Relaxed structures: LiFe2ZnAs2

Biaxial strain was applied to LiFe2ZnAs2 in the (001) plane. Positive strain is tensile. Indices refer to the conventional cell of the ordered crystal (Pmma). On the tetragonal axes of the simpler crystal in which Li and Zn aren't told apart, (001) is of the type {001}. The atoms and the rest of the lattice relaxed, so that the only stress is the imposed one.

LiFe2ZnAs2 (Pmma), -1% biaxial strain in the (001) plane, relaxed in PBEsol (GPAW):
{"group": "Pmma", "cell": {"a": 5.379, "b": 5.378, "c": 5.714}, "sites": [["As", "2e", 0.25, 0, 0.7259], ["As", "2f", 0.25, 0.5, 0.2508], ["Fe", "4h", 0, 0.2585, 0.5], ["Li", "2e", 0.25, 0, 0.1744], ["Zn", "2f", 0.25, 0.5, 0.813]]}

LiFe2ZnAs2 (Pmma), +1% biaxial strain in the (001) plane, relaxed in PBEsol (GPAW):
{"group": "Pmma", "cell": {"a": 5.487, "b": 5.487, "c": 5.628}, "sites": [["As", "2e", 0.25, 0, 0.7208], ["As", "2f", 0.25, 0.5, 0.2535], ["Fe", "4h", 0, 0.2589, 0.5], ["Li", "2e", 0.25, 0, 0.1763], ["Zn", "2f", 0.25, 0.5, 0.8103]]}

LiFe2ZnAs2 (Pmma), +2% biaxial strain in the (001) plane, relaxed in PBEsol (GPAW):
{"group": "Pmma", "cell": {"a": 5.542, "b": 5.541, "c": 5.59}, "sites": [["As", "2e", 0.25, 0, 0.7181], ["As", "2f", 0.25, 0.5, 0.2546], ["Fe", "4h", 0, 0.2593, 0.5], ["Li", "2e", 0.25, 0, 0.1772], ["Zn", "2f", 0.25, 0.5, 0.809]]}

LiFe2ZnAs2 (Pmma), +2% biaxial strain in the (001) plane, other dimensions held, relaxed in PBEsol (GPAW):
{"group": "Pmma", "cell": {"a": 5.542, "b": 5.541, "c": 5.67}, "sites": [["As", "2e", 0.25, 0, 0.7159], ["As", "2f", 0.25, 0.5, 0.2553], ["Fe", "4h", 0, 0.2598, 0.5], ["Li", "2e", 0.25, 0, 0.1755], ["Zn", "2f", 0.25, 0.5, 0.8095]]}
